Relaxed structures: Ga2NP

In Ga2NP, every P atom was replaced by As or Sb. Each began in the structure of Ga2NP, and the atoms and the lattice relaxed within its symmetry.

Ga2NAs (P-4m2), held on the lattice of Ga2NP, relaxed in PBEsol (VASP):
{"group": "P-4m2", "cell": {"a": 3.523, "c": 4.954}, "sites": [["As", "1b", 0.5, 0.5, 0], ["Ga", "2g", 0, 0.5, 0.3057], ["N", "1d", 0, 0, 0.5]]}
